Computed properties of Ca2AgGa (Fm-3m)

This crystal was derived from Ca2AgIn (Fm-3m) by replacing In by Ga.

How was it computed?
Structure relaxed by r2SCAN in our DFT code. Relaxed separately: the hybrid HSE06 (our DFT code).

Computing times, on virtual CPUs of a shared AMD EPYC server
Method | k-points | One run
r2SCAN (our DFT code) | 9×9×9 | 27 s on 1 CPU
r2SCAN+SOC (our DFT code) | 9×9×9 | 35 s on 1 CPU
OFR2 (VASP) | 9×9×9 | not given
HSE06 (our DFT code) | 7×7×7 | 23 s on 4 CPUs
HSE12s (our DFT code) | 7×7×7 | 23 s on 4 CPUs
One run is the wall time to compute the 4-atom cell from scratch, at fixed geometry with those k-points, plus any analysis of its bands, orbitals and charges, which differs between methods.

The plasma energy is the unscreened one, from the bands' slopes on the Fermi surface, which was sampled on a fine grid of its own, and not on the k-mesh. It is not the plasmon's energy, which is shifted by transitions between bands. Among metals that have been measured, Drude fits to optical data mostly come within 10% of such values for simple and noble metals. They are up to about 40% lower for transition metals and their compounds, and lower still for strongly correlated ones. The resistivity is only the part that phonons cause in a perfect, ordered crystal, by the Boltzmann equation with harmonic phonons and no thermal expansion. In tests, half of 74 compounds measured 1.1 to 2 times r2SCAN's value, or 1.2 to 2.1 times PBEsol's, in part from their defects. A quarter measured more, carbides often several times as much, and a few about a third less than was computed. HSE06 tends to make a metal's bands too wide and its moments too large, so a GGA is often nearer to measurement.

Where are the atoms?
The crystal is cubic (Fm-3m). Its primitive cell in extended XYZ format, in Å:
4
Lattice="0 3.6674 3.6674 3.6674 0 3.6674 3.6674 3.6674 0" pbc="T T T"
Ca 1.834 1.834 1.834
Ca 5.501 5.501 5.501
Ag 0 0 0
Ga 3.667 3.667 3.667

What is known of its stability?
At 0 K, r2SCAN finds no imaginary vibration in a supercell of 32 atoms.

What does the calculation predict?
Method | Formation energy (eV/atom) | Volume per atom (Å³) | Resistivity from phonons at 300 K (mean over directions), in μΩ cm | Drude plasma energy (mean over directions), in eV
r2SCAN | −0.374 | 24.66 | 18.5 | 5.51
HSE06 | −0.338 | 25.52 | n/a | n/a

It has no band gap in r2SCAN, and the states at the Fermi level are mainly Ga p. It has none in HSE06 or HSE12s either. Local-orbital LDA in the program SIESTA disagrees on the volume per atom, giving 22.71 Å³.